Relaxed structures: SnMgSiGeN4

Biaxial strain was applied to SnMgSiGeN4 in the (001) plane. Positive strain is tensile. Indices refer to the conventional cell of the ordered crystal (Cm). The atoms and the rest of the lattice relaxed, so that the only stress is the imposed one.

SnMgSiGeN4 (Cm), unstable to distortion according to a learned potential, relaxed in r2SCAN (VASP):
{"group": "Cm", "cell": {"a": 8.781, "b": 5.49, "c": 5.017, "beta": 123.24}, "sites": [["Ge", "2a", 0.1143, 0.5, 0.1199], ["Mg", "2a", 0.1528, 0, 0.5881], ["N", "2a", 0.0932, 0.5, 0.7342], ["N", "2a", 0.3843, 0, 0.0492], ["N", "4b", 0.2588, 0.2509, 0.4039], ["Si", "2a", 0.3751, 0, 0.3803], ["Sn", "2a", 0.3626, 0.5, 0.8204]]}

SnMgSiGeN4 (Cm), unstable to distortion according to a learned potential, relaxed in PBEsol (VASP):
{"group": "Cm", "cell": {"a": 8.763, "b": 5.477, "c": 5.021, "beta": 123.37}, "sites": [["Ge", "2a", 0.1144, 0.5, 0.1194], ["Mg", "2a", 0.1494, 0, 0.5864], ["N", "2a", 0.0946, 0.5, 0.7349], ["N", "2a", 0.3834, 0, 0.0464], ["N", "4b", 0.2589, 0.2514, 0.4043], ["Si", "2a", 0.3753, 0, 0.3799], ["Sn", "2a", 0.3652, 0.5, 0.8243]]}

SnMgSiGeN4 (Cm), -1% biaxial strain in the (001) plane, relaxed in r2SCAN (VASP):
{"group": "Cm", "cell": {"a": 8.692, "b": 5.435, "c": 5.022, "beta": 122.8}, "sites": [["Ge", "2a", 0.1146, 0.5, 0.119], ["Mg", "2a", 0.1514, 0, 0.5921], ["N", "2a", 0.0939, 0.5, 0.7341], ["N", "2a", 0.3835, 0, 0.0487], ["N", "4b", 0.2584, 0.2512, 0.4038], ["Si", "2a", 0.3754, 0, 0.3805], ["Sn", "2a", 0.3644, 0.5, 0.8179]]}

SnMgSiGeN4 (Cm), -1% biaxial strain in the (001) plane, relaxed in PBEsol (VASP):
{"group": "Cm", "cell": {"a": 8.675, "b": 5.423, "c": 5.026, "beta": 122.96}, "sites": [["Ge", "2a", 0.1147, 0.5, 0.1184], ["Mg", "2a", 0.1478, 0, 0.5894], ["N", "2a", 0.0953, 0.5, 0.7349], ["N", "2a", 0.3824, 0, 0.0457], ["N", "4b", 0.2585, 0.2518, 0.4045], ["Si", "2a", 0.3756, 0, 0.3801], ["Sn", "2a", 0.367, 0.5, 0.8224]]}

SnMgSiGeN4 (Cm), +1% biaxial strain in the (001) plane, relaxed in r2SCAN (VASP):
{"group": "Cm", "cell": {"a": 8.868, "b": 5.545, "c": 5.015, "beta": 123.67}, "sites": [["Ge", "2a", 0.1141, 0.5, 0.1209], ["Mg", "2a", 0.1543, 0, 0.5845], ["N", "2a", 0.0925, 0.5, 0.7343], ["N", "2a", 0.385, 0, 0.0497], ["N", "4b", 0.2592, 0.2506, 0.4038], ["Si", "2a", 0.3749, 0, 0.3801], ["Sn", "2a", 0.3607, 0.5, 0.8227]]}

SnMgSiGeN4 (Cm), +1% biaxial strain in the (001) plane, relaxed in PBEsol (VASP):
{"group": "Cm", "cell": {"a": 8.85, "b": 5.532, "c": 5.018, "beta": 123.77}, "sites": [["Ge", "2a", 0.1142, 0.5, 0.1203], ["Mg", "2a", 0.1512, 0, 0.5837], ["N", "2a", 0.0938, 0.5, 0.7349], ["N", "2a", 0.3844, 0, 0.0473], ["N", "4b", 0.2591, 0.2509, 0.4041], ["Si", "2a", 0.375, 0, 0.3797], ["Sn", "2a", 0.3633, 0.5, 0.826]]}

SnMgSiGeN4 (Cm), +2% biaxial strain in the (001) plane, relaxed in r2SCAN (VASP):
{"group": "Cm", "cell": {"a": 8.951, "b": 5.6, "c": 5.015, "beta": 124.04}, "sites": [["Ge", "2a", 0.3861, 0, 0.894], ["Mg", "2a", 0.3439, 0.5, 0.2692], ["N", "2a", 0.1141, 0.5, 0.2786], ["N", "2a", 0.4082, 0, 0.5509], ["N", "4b", 0.2407, 0.2497, 0.885], ["Si", "2a", 0.1253, 0.5, 0.6304], ["Sn", "2a", 0.1411, 0, 0.107]]}

SnMgSiGeN4 (Cm), +2% biaxial strain in the (001) plane, relaxed in PBEsol (VASP):
{"group": "Cm", "cell": {"a": 8.937, "b": 5.587, "c": 5.018, "beta": 124.16}, "sites": [["Ge", "2a", 0.386, 0, 0.8931], ["Mg", "2a", 0.3468, 0.5, 0.275], ["N", "2a", 0.1146, 0.5, 0.2774], ["N", "2a", 0.4069, 0, 0.5489], ["N", "4b", 0.2408, 0.2495, 0.8854], ["Si", "2a", 0.1253, 0.5, 0.63], ["Sn", "2a", 0.1387, 0, 0.1049]]}

SnMgSiGeN4 (Cm), +2% biaxial strain in the (001) plane, other dimensions held, relaxed in r2SCAN (VASP):
{"group": "Cm", "cell": {"a": 8.956, "b": 5.6, "c": 5.048, "beta": 123.77}, "sites": [["Ge", "2a", 0.1139, 0.5, 0.1211], ["Mg", "2a", 0.1587, 0, 0.5872], ["N", "2a", 0.091, 0.5, 0.7344], ["N", "2a", 0.3867, 0, 0.053], ["N", "4b", 0.2584, 0.2499, 0.4022], ["Si", "2a", 0.3748, 0, 0.3801], ["Sn", "2a", 0.3581, 0.5, 0.8198]]}

SnMgSiGeN4 (Cm), +2% biaxial strain in the (001) plane, other dimensions held, relaxed in PBEsol (VASP):
{"group": "Cm", "cell": {"a": 8.938, "b": 5.587, "c": 5.051, "beta": 123.89}, "sites": [["Ge", "2a", 0.1141, 0.5, 0.1207], ["Mg", "2a", 0.1555, 0, 0.586], ["N", "2a", 0.0923, 0.5, 0.7351], ["N", "2a", 0.3861, 0, 0.0505], ["N", "4b", 0.2583, 0.2502, 0.4024], ["Si", "2a", 0.3748, 0, 0.3797], ["Sn", "2a", 0.3606, 0.5, 0.8232]]}
